Orthorhombic SnSeO5 from first principles

This crystal was built from TiSO5 (Pnma) by replacing Ti by Sn, then replacing S by Se.

How was it computed?
Structure relaxed by PBE in our DFT code. Also run on that structure: the hybrid HSE06 (our DFT code). Relaxed separately: the machine-learned potential MACE-MPA-0 and r2SCAN (our DFT code).

Computing times, on virtual CPUs of a shared Intel Xeon (Granite Rapids) server
Method | k-points | One run
PBE (our DFT code) | 2×4×3 | 95 s on 2 CPUs
r2SCAN (our DFT code) | 2×4×3 | 1.9 min on 1 CPU
HSE06 (our DFT code) | 1×2×2 | 6.7 min on 1 CPU
MACE-MPA-0 | n/a | under 1 s on 1 CPU
One run is the wall time to compute the 28-atom cell from scratch, at fixed geometry with those k-points, plus any analysis of its bands, orbitals and charges, which differs between methods.

A machine-learned potential finds that this structure, once disturbed, distorts and gains at least 61 meV per atom.

What does the calculation predict?
Band gap (eV): PBE gives 0.00, HSE06 gives 1.16, r2SCAN gives 0.50
Formation energy (eV/atom): PBE gives −0.813, MACE-MPA-0 gives −1.017, r2SCAN gives −0.944
Volume per atom (Å³): PBE gives 16.97, MACE-MPA-0 gives 17.47, r2SCAN gives 16.33
Harmonic-mean electron mass (m_e): r2SCAN gives 0.305
Highest TO phonon at Γ (cm⁻¹): PBE gives 960, MACE-MPA-0 gives 877

It has no band gap in PBE. Local-orbital PBE in the program SIESTA disagrees on the formation energy, giving −0.415 eV/atom.

What is known of its stability?
At 0 K, PBE finds it unstable, with imaginary vibration at the zone centre (down to 189i cm⁻¹).

Where are the atoms?
The crystal is orthorhombic, Pnma (No. 62), with a = 12.023 Å, b = 5.607 Å, c = 7.049 Å. Its sites are O 4c (0.1003, 3/4, 0.310), 4a (0, 0, 0), 4c (0.2073, 1/4, 0.007), 8d (0.1214, 0.005, 0.635); Se 4c (0.3447, 1/4, 0.027); Sn 4c (0.0557, 1/4, 0.842). Sn has 6 O at 1.91 to 2.16 Å; Se has 4 O at 1.66 to 1.67 Å.